Relaxed structures: GaAlN2

A uniaxial stress strained GaAlN2 along [110]. Positive strain is tensile. Indices refer to the conventional cell of the ordered crystal (P4/mmm). On the cubic axes of the simpler crystal in which Al and Ga aren't told apart, [110] is of the type <100>. The atoms and the rest of the lattice relaxed, so that the only stress is the imposed one.

GaAlN2 (P4/mmm), relaxed in revPBE+D3(BJ) (CP2K):
{"group": "P4/mmm", "cell": {"a": 2.915, "c": 4.127}, "sites": [["Al", "1c", 0.5, 0.5, 0], ["Ga", "1b", 0, 0, 0.5], ["N", "1a", 0, 0, 0], ["N", "1d", 0.5, 0.5, 0.5]]}

GaAlN2 (P4/mmm), -1.5% uniaxial strain along [110], relaxed in PBEsol (Quantum ESPRESSO):
{"group": "Cmmm", "cell": {"a": 4.079, "b": 4.16, "c": 4.164}, "sites": [["Al", "2b", 0, 0.5, 0], ["Ga", "2d", 0, 0, 0.5], ["N", "2a", 0, 0, 0], ["N", "2c", 0, 0.5, 0.5]]}

GaAlN2 (P4/mmm), -1.5% uniaxial strain along [110], relaxed in revPBE+D3(BJ) (CP2K):
{"group": "Cmmm", "cell": {"a": 4.061, "b": 4.141, "c": 4.146}, "sites": [["Al", "2b", 0, 0.5, 0], ["Ga", "2d", 0, 0, 0.5], ["N", "2a", 0, 0, 0], ["N", "2c", 0, 0.5, 0.5]]}

GaAlN2 (P4/mmm), -0.75% uniaxial strain along [110], relaxed in PBEsol (Quantum ESPRESSO):
{"group": "Cmmm", "cell": {"a": 4.111, "b": 4.151, "c": 4.155}, "sites": [["Al", "2b", 0, 0.5, 0], ["Ga", "2d", 0, 0, 0.5], ["N", "2a", 0, 0, 0], ["N", "2c", 0, 0.5, 0.5]]}

GaAlN2 (P4/mmm), -0.75% uniaxial strain along [110], relaxed in revPBE+D3(BJ) (CP2K):
{"group": "Cmmm", "cell": {"a": 4.092, "b": 4.131, "c": 4.136}, "sites": [["Al", "2b", 0, 0.5, 0], ["Ga", "2d", 0, 0, 0.5], ["N", "2a", 0, 0, 0], ["N", "2c", 0, 0.5, 0.5]]}

GaAlN2 (P4/mmm), +0.75% uniaxial strain along [110], relaxed in PBEsol (Quantum ESPRESSO):
{"group": "Cmmm", "cell": {"a": 4.133, "b": 4.173, "c": 4.137}, "sites": [["Al", "2b", 0, 0.5, 0], ["Ga", "2d", 0, 0, 0.5], ["N", "2a", 0, 0, 0], ["N", "2c", 0, 0.5, 0.5]]}

GaAlN2 (P4/mmm), +0.75% uniaxial strain along [110], relaxed in revPBE+D3(BJ) (CP2K):
{"group": "Cmmm", "cell": {"a": 4.114, "b": 4.154, "c": 4.119}, "sites": [["Al", "2b", 0, 0.5, 0], ["Ga", "2d", 0, 0, 0.5], ["N", "2a", 0, 0, 0], ["N", "2c", 0, 0.5, 0.5]]}

GaAlN2 (P4/mmm), +1.5% uniaxial strain along [110], relaxed in PBEsol (Quantum ESPRESSO):
{"group": "Cmmm", "cell": {"a": 4.124, "b": 4.204, "c": 4.128}, "sites": [["Al", "2b", 0, 0.5, 0], ["Ga", "2d", 0, 0, 0.5], ["N", "2a", 0, 0, 0], ["N", "2c", 0, 0.5, 0.5]]}

GaAlN2 (P4/mmm), +1.5% uniaxial strain along [110], relaxed in revPBE+D3(BJ) (CP2K):
{"group": "Cmmm", "cell": {"a": 4.106, "b": 4.185, "c": 4.111}, "sites": [["Al", "2b", 0, 0.5, 0], ["Ga", "2d", 0, 0, 0.5], ["N", "2a", 0, 0, 0], ["N", "2c", 0, 0.5, 0.5]]}

GaAlN2 (P4/mmm), +1.5% uniaxial strain along [110], other dimensions held, relaxed in PBEsol (Quantum ESPRESSO):
{"group": "Cmmm", "cell": {"a": 4.142, "b": 4.204, "c": 4.145}, "sites": [["Al", "2b", 0, 0.5, 0], ["Ga", "2d", 0, 0, 0.5], ["N", "2a", 0, 0, 0], ["N", "2c", 0, 0.5, 0.5]]}

GaAlN2 (P4/mmm), +1.5% uniaxial strain along [110], other dimensions held, relaxed in revPBE+D3(BJ) (CP2K):
{"group": "Cmmm", "cell": {"a": 4.123, "b": 4.185, "c": 4.127}, "sites": [["Al", "2b", 0, 0.5, 0], ["Ga", "2d", 0, 0, 0.5], ["N", "2a", 0, 0, 0], ["N", "2c", 0, 0.5, 0.5]]}
